Relaxed structures: Y5S6

Films of Y5S6 with (010) faces were cut to different thicknesses. Each has the bulk's composition, and bare surfaces. The in-plane lattice was held at the bulk's, and all atoms relaxed.

The (010) surface of Y5S6 (C2/m), 5.8 Å film, relaxed in r2SCAN:
11
Lattice="6.738 -0.0011 0 -2.2557 6.3793 0 0 0 16.8352" pbc="T T F"
S 4.541 1.667 6.354
S -0.058 4.712 6.354
Y 0 0 6.626
Y 2.241 3.189 6.623
S 1.133 1.587 8.418
Y -1.128 3.19 8.418
S 3.349 4.791 8.418
Y 0 0 10.209
Y 2.241 3.189 10.212
S 4.541 1.667 10.482
S -0.058 4.712 10.482

The (010) surface of Y5S6 (C2/m), 5.8 Å film, relaxed in PBEsol:
11
Lattice="6.6535 0.0001 0 -2.2262 6.2962 0 0 0 16.8352" pbc="T T F"
S 4.478 1.637 6.37
S -0.051 4.659 6.37
Y 0 0 6.642
Y 2.214 3.148 6.639
S 1.139 1.552 8.418
Y -1.113 3.148 8.418
S 3.288 4.744 8.418
Y 0 0 10.193
Y 2.214 3.148 10.196
S 4.478 1.637 10.466
S -0.051 4.659 10.466

The (010) surface of Y5S6 (C2/m), 11.5 Å film, relaxed in r2SCAN:
22
Lattice="6.738 -0.0011 0 -2.2557 6.3793 0 0 0 22.6061" pbc="T T F"
S 4.528 1.649 6.304
S -0.046 4.73 6.304
Y 0 0 6.589
Y 2.241 3.189 6.588
Y -1.128 3.19 8.259
S 1.126 1.603 8.395
S 3.356 4.775 8.395
Y 0 0 10.287
S 4.506 1.622 10.317
Y 2.241 3.189 10.333
S -0.024 4.757 10.317
Y 3.369 -0.001 12.273
S 1.104 1.567 12.289
Y -1.128 3.19 12.319
S 3.378 4.811 12.289
S 4.484 1.586 14.211
S -0.002 4.792 14.211
Y 0 0 14.347
Y 3.369 -0.001 16.018
Y -1.128 3.19 16.017
S 1.082 1.54 16.302
S 3.4 4.838 16.302

The (010) surface of Y5S6 (C2/m), 11.5 Å film, relaxed in PBEsol:
22
Lattice="6.6535 0.0001 0 -2.2262 6.2962 0 0 0 22.6061" pbc="T T F"
S 4.467 1.62 6.361
S -0.039 4.676 6.361
Y 0 0 6.662
Y 2.214 3.148 6.656
Y -1.113 3.148 8.319
S 1.132 1.566 8.438
S 3.295 4.73 8.438
Y 0 0 10.321
S 4.441 1.584 10.308
S -0.013 4.712 10.308
Y 2.214 3.148 10.354
Y 3.327 0 12.252
S 1.1 1.564 12.298
Y -1.113 3.148 12.285
S 3.328 4.733 12.298
S 4.408 1.582 14.168
S 0.019 4.714 14.168
Y 0 0 14.287
Y -1.113 3.148 15.944
Y 3.327 0 15.95
S 1.074 1.528 16.245
S 3.354 4.769 16.245

The (010) surface of Y5S6 (C2/m), 17.3 Å film, relaxed in r2SCAN:
33
Lattice="6.738 -0.0011 0 -2.2557 6.3793 0 0 0 28.3771" pbc="T T F"
S 4.526 1.646 6.271
S -0.044 4.732 6.271
Y 0 0 6.562
Y 2.241 3.189 6.568
Y -1.128 3.19 8.218
S 1.13 1.596 8.352
S 3.353 4.782 8.352
Y 0 0 10.24
S 4.507 1.619 10.29
Y 2.241 3.189 10.279
S -0.025 4.759 10.29
Y 3.369 -0.001 12.219
S 1.112 1.582 12.242
S 3.37 4.796 12.242
Y -1.128 3.19 12.272
Y 0 0 14.189
S 4.472 1.579 14.189
S 0.01 4.799 14.189
S 1.112 1.582 16.135
Y -1.128 3.19 16.105
S 3.37 4.796 16.135
Y 3.369 -0.001 16.158
Y 0 0 18.137
S 4.507 1.619 18.087
Y 2.241 3.189 18.098
S -0.025 4.759 18.087
S 1.13 1.596 20.025
S 3.353 4.782 20.025
Y -1.128 3.19 20.159
Y 0 0 21.815
Y 2.241 3.189 21.809
S 4.526 1.646 22.106
S -0.044 4.732 22.106

The (010) surface of Y5S6 (C2/m), 17.3 Å film, relaxed in PBEsol:
33
Lattice="6.6535 0.0001 0 -2.2262 6.2962 0 0 0 28.3771" pbc="T T F"
S 4.465 1.618 6.369
S -0.038 4.678 6.369
Y 0 0 6.673
Y 2.214 3.148 6.675
Y -1.113 3.148 8.318
S 1.136 1.559 8.433
S 3.291 4.737 8.433
Y 0 0 10.315
S 4.442 1.583 10.321
Y 2.214 3.148 10.338
S -0.014 4.713 10.321
Y 3.327 0 12.237
S 1.108 1.579 12.289
Y -1.113 3.148 12.277
S 3.319 4.718 12.289
Y 0 0 14.189
S 4.404 1.574 14.189
S 0.023 4.723 14.189
Y 3.327 0 16.14
S 1.108 1.579 16.088
Y -1.113 3.148 16.1
S 3.319 4.718 16.088
Y 2.214 3.148 18.039
Y 0 0 18.062
S 4.442 1.583 18.056
S -0.014 4.713 18.056
S 1.136 1.559 19.944
S 3.291 4.737 19.944
Y -1.113 3.148 20.059
Y 0 0 21.704
Y 2.214 3.148 21.703
S 4.465 1.618 22.008
S -0.038 4.678 22.008
